Relaxed structures: SrCoRuGe2

In SrCoRuGe2, one Co atom in 5 was replaced by Ir or Pt. All runs used one cell of 25 atoms, in which the atoms and the lattice relaxed.

SrCoRuGe2 (I-4m2), relaxed in GAM (VASP):
{"group": "I-4m2", "cell": {"a": 4.221, "c": 10.587}, "sites": [["Co", "2d", 0, 0.5, 0.75], ["Ge", "4e", 0, 0, 0.3616], ["Ru", "2c", 0, 0.5, 0.25], ["Sr", "2a", 0, 0, 0]]}

SrCoRuGe2 (I-4m2), relaxed in HSE06 (our DFT code):
{"group": "I-4m2", "cell": {"a": 4.181, "c": 10.465}, "sites": [["Co", "2d", 0, 0.5, 0.75], ["Ge", "4e", 0, 0, 0.3561], ["Ru", "2c", 0, 0.5, 0.25], ["Sr", "2a", 0, 0, 0]]}

Ir substituting for Co in SrCoRuGe2 (I-4m2), 1 in 5, relaxed in r2SCAN (our DFT code):
{"group": "I-4", "cell": {"a": 9.337, "c": 10.631}, "sites": [["Co", "8g", 0.0978, 0.201, 0.7491], ["Ge", "4e", 0, 0, 0.3594], ["Ge", "8g", 0.1003, 0.6996, 0.8592], ["Ge", "8g", 0.1035, 0.7072, 0.139], ["Ir", "2c", 0, 0.5, 0.25], ["Ru", "2d", 0, 0.5, 0.75], ["Ru", "8g", 0.1006, 0.1988, 0.25], ["Sr", "2a", 0, 0, 0], ["Sr", "8g", 0.0992, 0.6998, 0.4995]]}

Ir substituting for Co in SrCoRuGe2 (I-4m2), 1 in 5, relaxed in PBEsol (our DFT code):
{"group": "I-4", "cell": {"a": 9.273, "c": 10.479}, "sites": [["Co", "8g", 0.0979, 0.2009, 0.749], ["Ge", "4e", 0, 0, 0.3627], ["Ge", "8g", 0.1003, 0.6997, 0.8624], ["Ge", "8g", 0.1036, 0.7074, 0.1354], ["Ir", "2c", 0, 0.5, 0.25], ["Ru", "2d", 0, 0.5, 0.75], ["Ru", "8g", 0.1004, 0.199, 0.2501], ["Sr", "2a", 0, 0, 0], ["Sr", "8g", 0.0991, 0.6997, 0.4995]]}

Ir substituting for Co in SrCoRuGe2 (I-4m2), 1 in 5, relaxed in GAM (VASP):
{"group": "I-4", "cell": {"a": 9.485, "c": 10.57}, "sites": [["Co", "8g", 0.0983, 0.2009, 0.7491], ["Ge", "4e", 0, 0, 0.3607], ["Ge", "8g", 0.1001, 0.6999, 0.8611], ["Ge", "8g", 0.103, 0.7064, 0.1366], ["Ir", "2c", 0, 0.5, 0.25], ["Ru", "2d", 0, 0.5, 0.75], ["Ru", "8g", 0.1003, 0.1997, 0.2499], ["Sr", "2a", 0, 0, 0], ["Sr", "8g", 0.0996, 0.7013, 0.5005]]}

Ir substituting for Co in SrCoRuGe2 (I-4m2), 1 in 5, relaxed in r2SCAN+rVV10 (our DFT code):
{"group": "I-4", "cell": {"a": 9.307, "c": 10.54}, "sites": [["Co", "8g", 0.0978, 0.201, 0.749], ["Ge", "4e", 0, 0, 0.3609], ["Ge", "8g", 0.1003, 0.6996, 0.8607], ["Ge", "8g", 0.1035, 0.7073, 0.1375], ["Ir", "2c", 0, 0.5, 0.25], ["Ru", "2d", 0, 0.5, 0.75], ["Ru", "8g", 0.1006, 0.1989, 0.2501], ["Sr", "2a", 0, 0, 0], ["Sr", "8g", 0.0992, 0.6998, 0.4995]]}

Ir substituting for Co in SrCoRuGe2 (I-4m2), 1 in 5, relaxed in HSE06 (our DFT code):
{"group": "I-4", "cell": {"a": 9.388, "c": 10.457}, "sites": [["Co", "8g", 0.0982, 0.2008, 0.7495], ["Ge", "4e", 0, 0, 0.3555], ["Ge", "8g", 0.1004, 0.6996, 0.856], ["Ge", "8g", 0.1033, 0.7069, 0.1409], ["Ir", "2c", 0, 0.5, 0.25], ["Ru", "2d", 0, 0.5, 0.75], ["Ru", "8g", 0.1005, 0.1994, 0.2499], ["Sr", "2a", 0, 0, 0], ["Sr", "8g", 0.0994, 0.7004, 0.5003]]}

Pt substituting for Co in SrCoRuGe2 (I-4m2), 1 in 5, relaxed in r2SCAN (our DFT code):
{"group": "I-4", "cell": {"a": 9.312, "c": 10.713}, "sites": [["Co", "8g", 0.0964, 0.2008, 0.7488], ["Ge", "4e", 0, 0, 0.3597], ["Ge", "8g", 0.101, 0.6996, 0.8592], ["Ge", "8g", 0.1057, 0.7117, 0.1369], ["Pt", "2c", 0, 0.5, 0.25], ["Ru", "2d", 0, 0.5, 0.75], ["Ru", "8g", 0.1002, 0.2001, 0.2501], ["Sr", "2a", 0, 0, 0], ["Sr", "8g", 0.0984, 0.6995, 0.499]]}

Pt substituting for Co in SrCoRuGe2 (I-4m2), 1 in 5, relaxed in PBEsol (our DFT code):
{"group": "I-4", "cell": {"a": 9.25, "c": 10.548}, "sites": [["Co", "8g", 0.0966, 0.2008, 0.7488], ["Ge", "4e", 0, 0, 0.3631], ["Ge", "8g", 0.101, 0.6998, 0.8624], ["Ge", "8g", 0.1057, 0.7116, 0.1334], ["Pt", "2c", 0, 0.5, 0.25], ["Ru", "2d", 0, 0.5, 0.75], ["Ru", "8g", 0.1, 0.2003, 0.2501], ["Sr", "2a", 0, 0, 0], ["Sr", "8g", 0.0983, 0.6995, 0.4992]]}

Pt substituting for Co in SrCoRuGe2 (I-4m2), 1 in 5, relaxed in GAM (VASP):
{"group": "I-4", "cell": {"a": 9.461, "c": 10.659}, "sites": [["Co", "8g", 0.0972, 0.2008, 0.7488], ["Ge", "4e", 0, 0, 0.361], ["Ge", "8g", 0.1006, 0.6999, 0.8613], ["Ge", "8g", 0.1051, 0.7108, 0.1341], ["Pt", "2c", 0, 0.5, 0.25], ["Ru", "2d", 0, 0.5, 0.75], ["Ru", "8g", 0.1, 0.2009, 0.2499], ["Sr", "2a", 0, 0, 0], ["Sr", "8g", 0.0988, 0.7014, 0.5006]]}

Pt substituting for Co in SrCoRuGe2 (I-4m2), 1 in 5, relaxed in r2SCAN+rVV10 (our DFT code):
{"group": "I-4", "cell": {"a": 9.282, "c": 10.614}, "sites": [["Co", "8g", 0.0965, 0.2008, 0.7488], ["Ge", "4e", 0, 0, 0.3613], ["Ge", "8g", 0.101, 0.6996, 0.8607], ["Ge", "8g", 0.1057, 0.7117, 0.1355], ["Pt", "2c", 0, 0.5, 0.25], ["Ru", "2d", 0, 0.5, 0.75], ["Ru", "8g", 0.1002, 0.2001, 0.2501], ["Sr", "2a", 0, 0, 0], ["Sr", "8g", 0.0983, 0.6994, 0.499]]}

Pt substituting for Co in SrCoRuGe2 (I-4m2), 1 in 5, relaxed in HSE06 (our DFT code):
{"group": "I-4", "cell": {"a": 9.355, "c": 10.55}, "sites": [["Co", "8g", 0.0968, 0.2007, 0.7491], ["Ge", "4e", 0, 0, 0.3558], ["Ge", "8g", 0.1011, 0.6995, 0.8564], ["Ge", "8g", 0.1057, 0.7117, 0.1384], ["Pt", "2c", 0, 0.5, 0.25], ["Ru", "2d", 0, 0.5, 0.75], ["Ru", "8g", 0.1001, 0.2009, 0.2498], ["Sr", "2a", 0, 0, 0], ["Sr", "8g", 0.0986, 0.7003, 0.5001]]}
